Relaxed structures: W2Se3Te

Biaxial strain was applied to W2Se3Te in the (0001) plane. Positive strain is tensile. The atoms and the rest of the lattice relaxed, so that the only stress is the imposed one.

W2Se3Te (P3m1), relaxed in rVV10 (our DFT code):
{"group": "P3m1", "cell": {"a": 3.411, "c": 13.455}, "sites": [["Se", "1a", 0, 0, 0.3633], ["Se", "1b", "1/3", "2/3", 0.1276], ["Se", "1b", "1/3", "2/3", 0.8785], ["Te", "1a", 0, 0, 0.6294], ["W", "1a", 0, 0, 0.003], ["W", "1b", "1/3", "2/3", 0.4869]]}

W2Se3Te (P3m1), relaxed in LDA (VASP):
{"group": "P3m1", "cell": {"a": 3.311, "c": 13.084}, "sites": [["Se", "1a", 0, 0, 0.362], ["Se", "1b", "1/3", "2/3", 0.1288], ["Se", "1b", "1/3", "2/3", 0.8764], ["Te", "1a", 0, 0, 0.6319], ["W", "1a", 0, 0, 0.0025], ["W", "1b", "1/3", "2/3", 0.4871]]}

W2Se3Te (P3m1), relaxed in optB88-vdW (CP2K):
{"group": "P3m1", "cell": {"a": 3.409, "c": 13.594}, "sites": [["Se", "1a", 0, 0, 0.3651], ["Se", "1b", "1/3", "2/3", 0.1258], ["Se", "1b", "1/3", "2/3", 0.8812], ["Te", "1a", 0, 0, 0.627], ["W", "1a", 0, 0, 0.0034], ["W", "1b", "1/3", "2/3", 0.4863]]}

W2Se3Te (P3m1), -3% biaxial strain in the (0001) plane, relaxed in r2SCAN+rVV10 (our DFT code):
{"group": "P3m1", "cell": {"a": 3.255, "c": 13.61}, "sites": [["Se", "1a", 0, 0, 0.3645], ["Se", "1b", "1/3", "2/3", 0.1263], ["Se", "1b", "1/3", "2/3", 0.8792], ["Te", "1a", 0, 0, 0.6289], ["W", "1a", 0, 0, 0.0027], ["W", "1b", "1/3", "2/3", 0.4872]]}

W2Se3Te (P3m1), -3% biaxial strain in the (0001) plane, relaxed in rVV10 (our DFT code):
{"group": "P3m1", "cell": {"a": 3.308, "c": 13.672}, "sites": [["Se", "1a", 0, 0, 0.3624], ["Se", "1b", "1/3", "2/3", 0.1283], ["Se", "1b", "1/3", "2/3", 0.8777], ["Te", "1a", 0, 0, 0.6304], ["W", "1a", 0, 0, 0.003], ["W", "1b", "1/3", "2/3", 0.4869]]}

W2Se3Te (P3m1), -3% biaxial strain in the (0001) plane, relaxed in LDA (VASP):
{"group": "P3m1", "cell": {"a": 3.212, "c": 13.278}, "sites": [["Se", "1a", 0, 0, 0.3609], ["Se", "1b", "1/3", "2/3", 0.1298], ["Se", "1b", "1/3", "2/3", 0.8752], ["Te", "1a", 0, 0, 0.6333], ["W", "1a", 0, 0, 0.0024], ["W", "1b", "1/3", "2/3", 0.4872]]}

W2Se3Te (P3m1), -3% biaxial strain in the (0001) plane, relaxed in optB88-vdW (CP2K):
{"group": "P3m1", "cell": {"a": 3.306, "c": 13.801}, "sites": [["Se", "1a", 0, 0, 0.3643], ["Se", "1b", "1/3", "2/3", 0.1263], ["Se", "1b", "1/3", "2/3", 0.8802], ["Te", "1a", 0, 0, 0.6283], ["W", "1a", 0, 0, 0.0032], ["W", "1b", "1/3", "2/3", 0.4864]]}

W2Se3Te (P3m1), -1.5% biaxial strain in the (0001) plane, relaxed in r2SCAN+rVV10 (our DFT code):
{"group": "P3m1", "cell": {"a": 3.306, "c": 13.513}, "sites": [["Se", "1a", 0, 0, 0.3649], ["Se", "1b", "1/3", "2/3", 0.1259], ["Se", "1b", "1/3", "2/3", 0.8797], ["Te", "1a", 0, 0, 0.6282], ["W", "1a", 0, 0, 0.0027], ["W", "1b", "1/3", "2/3", 0.4872]]}

W2Se3Te (P3m1), -1.5% biaxial strain in the (0001) plane, relaxed in rVV10 (our DFT code):
{"group": "P3m1", "cell": {"a": 3.36, "c": 13.564}, "sites": [["Se", "1a", 0, 0, 0.3628], ["Se", "1b", "1/3", "2/3", 0.128], ["Se", "1b", "1/3", "2/3", 0.8782], ["Te", "1a", 0, 0, 0.6298], ["W", "1a", 0, 0, 0.003], ["W", "1b", "1/3", "2/3", 0.4869]]}

W2Se3Te (P3m1), -1.5% biaxial strain in the (0001) plane, relaxed in LDA (VASP):
{"group": "P3m1", "cell": {"a": 3.262, "c": 13.177}, "sites": [["Se", "1a", 0, 0, 0.3614], ["Se", "1b", "1/3", "2/3", 0.1293], ["Se", "1b", "1/3", "2/3", 0.8757], ["Te", "1a", 0, 0, 0.6326], ["W", "1a", 0, 0, 0.0024], ["W", "1b", "1/3", "2/3", 0.4872]]}

W2Se3Te (P3m1), -1.5% biaxial strain in the (0001) plane, relaxed in optB88-vdW (CP2K):
{"group": "P3m1", "cell": {"a": 3.357, "c": 13.696}, "sites": [["Se", "1a", 0, 0, 0.3646], ["Se", "1b", "1/3", "2/3", 0.1261], ["Se", "1b", "1/3", "2/3", 0.8807], ["Te", "1a", 0, 0, 0.6276], ["W", "1a", 0, 0, 0.0034], ["W", "1b", "1/3", "2/3", 0.4863]]}

W2Se3Te (P3m1), +1.5% biaxial strain in the (0001) plane, relaxed in r2SCAN+rVV10 (our DFT code):
{"group": "P3m1", "cell": {"a": 3.406, "c": 13.329}, "sites": [["Se", "1a", 0, 0, 0.366], ["Se", "1b", "1/3", "2/3", 0.1252], ["Se", "1b", "1/3", "2/3", 0.8807], ["Te", "1a", 0, 0, 0.6269], ["W", "1a", 0, 0, 0.0028], ["W", "1b", "1/3", "2/3", 0.4871]]}

W2Se3Te (P3m1), +1.5% biaxial strain in the (0001) plane, relaxed in rVV10 (our DFT code):
{"group": "P3m1", "cell": {"a": 3.462, "c": 13.358}, "sites": [["Se", "1a", 0, 0, 0.3639], ["Se", "1b", "1/3", "2/3", 0.1272], ["Se", "1b", "1/3", "2/3", 0.8789], ["Te", "1a", 0, 0, 0.6288], ["W", "1a", 0, 0, 0.003], ["W", "1b", "1/3", "2/3", 0.4869]]}

W2Se3Te (P3m1), +1.5% biaxial strain in the (0001) plane, relaxed in LDA (VASP):
{"group": "P3m1", "cell": {"a": 3.361, "c": 12.987}, "sites": [["Se", "1a", 0, 0, 0.3626], ["Se", "1b", "1/3", "2/3", 0.1284], ["Se", "1b", "1/3", "2/3", 0.8768], ["Te", "1a", 0, 0, 0.6313], ["W", "1a", 0, 0, 0.0025], ["W", "1b", "1/3", "2/3", 0.4872]]}

W2Se3Te (P3m1), +1.5% biaxial strain in the (0001) plane, relaxed in optB88-vdW (CP2K):
{"group": "P3m1", "cell": {"a": 3.46, "c": 13.499}, "sites": [["Se", "1a", 0, 0, 0.3656], ["Se", "1b", "1/3", "2/3", 0.1255], ["Se", "1b", "1/3", "2/3", 0.8816], ["Te", "1a", 0, 0, 0.6264], ["W", "1a", 0, 0, 0.0034], ["W", "1b", "1/3", "2/3", 0.4863]]}

W2Se3Te (P3m1), +3% biaxial strain in the (0001) plane, relaxed in r2SCAN+rVV10 (our DFT code):
{"group": "P3m1", "cell": {"a": 3.457, "c": 13.238}, "sites": [["Se", "1a", 0, 0, 0.3665], ["Se", "1b", "1/3", "2/3", 0.1248], ["Se", "1b", "1/3", "2/3", 0.881], ["Te", "1a", 0, 0, 0.6264], ["W", "1a", 0, 0, 0.0028], ["W", "1b", "1/3", "2/3", 0.4872]]}

W2Se3Te (P3m1), +3% biaxial strain in the (0001) plane, relaxed in rVV10 (our DFT code):
{"group": "P3m1", "cell": {"a": 3.513, "c": 13.257}, "sites": [["Se", "1a", 0, 0, 0.3643], ["Se", "1b", "1/3", "2/3", 0.1269], ["Se", "1b", "1/3", "2/3", 0.8792], ["Te", "1a", 0, 0, 0.6284], ["W", "1a", 0, 0, 0.003], ["W", "1b", "1/3", "2/3", 0.4869]]}

W2Se3Te (P3m1), +3% biaxial strain in the (0001) plane, relaxed in LDA (VASP):
{"group": "P3m1", "cell": {"a": 3.411, "c": 12.897}, "sites": [["Se", "1a", 0, 0, 0.3632], ["Se", "1b", "1/3", "2/3", 0.1279], ["Se", "1b", "1/3", "2/3", 0.8772], ["Te", "1a", 0, 0, 0.6307], ["W", "1a", 0, 0, 0.0025], ["W", "1b", "1/3", "2/3", 0.4872]]}

W2Se3Te (P3m1), +3% biaxial strain in the (0001) plane, relaxed in optB88-vdW (CP2K):
{"group": "P3m1", "cell": {"a": 3.511, "c": 13.395}, "sites": [["Se", "1a", 0, 0, 0.366], ["Se", "1b", "1/3", "2/3", 0.1252], ["Se", "1b", "1/3", "2/3", 0.8818], ["Te", "1a", 0, 0, 0.6261], ["W", "1a", 0, 0, 0.0034], ["W", "1b", "1/3", "2/3", 0.4863]]}

W2Se3Te (P3m1), +3% biaxial strain in the (0001) plane, other dimensions held, relaxed in r2SCAN+rVV10 (our DFT code):
{"group": "P3m1", "cell": {"a": 3.457, "c": 13.418}, "sites": [["Se", "1a", 0, 0, 0.368], ["Se", "1b", "1/3", "2/3", 0.1233], ["Se", "1b", "1/3", "2/3", 0.8826], ["Te", "1a", 0, 0, 0.6246], ["W", "1a", 0, 0, 0.0029], ["W", "1b", "1/3", "2/3", 0.4872]]}

W2Se3Te (P3m1), +3% biaxial strain in the (0001) plane, other dimensions held, relaxed in rVV10 (our DFT code):
{"group": "P3m1", "cell": {"a": 3.513, "c": 13.457}, "sites": [["Se", "1a", 0, 0, 0.366], ["Se", "1b", "1/3", "2/3", 0.1253], ["Se", "1b", "1/3", "2/3", 0.8809], ["Te", "1a", 0, 0, 0.6265], ["W", "1a", 0, 0, 0.003], ["W", "1b", "1/3", "2/3", 0.487]]}

W2Se3Te (P3m1), +3% biaxial strain in the (0001) plane, other dimensions held, relaxed in LDA (VASP):
{"group": "P3m1", "cell": {"a": 3.411, "c": 13.08}, "sites": [["Se", "1a", 0, 0, 0.3649], ["Se", "1b", "1/3", "2/3", 0.1262], ["Se", "1b", "1/3", "2/3", 0.8789], ["Te", "1a", 0, 0, 0.629], ["W", "1a", 0, 0, 0.0024], ["W", "1b", "1/3", "2/3", 0.4873]]}

W2Se3Te (P3m1), +3% biaxial strain in the (0001) plane, other dimensions held, relaxed in optB88-vdW (CP2K):
{"group": "P3m1", "cell": {"a": 3.511, "c": 13.592}, "sites": [["Se", "1a", 0, 0, 0.3675], ["Se", "1b", "1/3", "2/3", 0.1237], ["Se", "1b", "1/3", "2/3", 0.8835], ["Te", "1a", 0, 0, 0.6241], ["W", "1a", 0, 0, 0.0036], ["W", "1b", "1/3", "2/3", 0.4863]]}
